Computed properties of In4GaTe5 (R-3m)

The starting structure is that of InTe (Fm-3m), with 1/5 of the In replaced by Ga in one ordered arrangement.

Method
Structure relaxed by PBE in the program Quantum ESPRESSO. Relaxed separately: the machine-learned potential SevenNet-0.

Computing times, on virtual CPUs of a shared server
Method | k-points | One run
PBE (Quantum ESPRESSO) | 8×8×8 | 10 min on 16 CPUs
r2SCAN (VASP) | 8×8×8 | not given
SevenNet-0 | n/a | under 1 s on 1 CPU
One run is the wall time to compute the 10-atom cell from scratch, at fixed geometry with those k-points, plus any analysis of its bands, orbitals and charges, which differs between methods.

The density of states is a broadened average over interpolated bands, and can be 20% or more from the value at the Fermi level itself.

Properties
Method | Formation energy (eV/atom) | Bulk modulus (GPa) | Density of states within 0.4 eV of E_F (states/eV per atom) | Shear modulus (GPa)
PBE | −0.279 | n/a | 0.45 | n/a
SevenNet-0 | −0.294 | 33 | n/a | 13

Stability
At 0 K, local-orbital PW91 in the program SIESTA finds no imaginary vibration at the zone centre, though SevenNet-0 finds a vibration that is very soft or unstable.

Structure
The crystal is trigonal (R-3m). Its primitive cell in extended XYZ format, in Å:
10
Lattice="-4.3894 0 0 2.1947 -3.8013 0 2.1947 1.2671 18.0049" pbc="T T T"
Ga 0 0 0
In -2.195 -1.267 3.458
In 0 -2.534 7.155
In 0 0 10.849
In 2.195 -1.267 14.547
Te 0 0 5.357
Te 2.195 -1.267 9.002
Te 0 -2.534 12.648
Te 0 0 16.273
Te 0 -2.534 1.732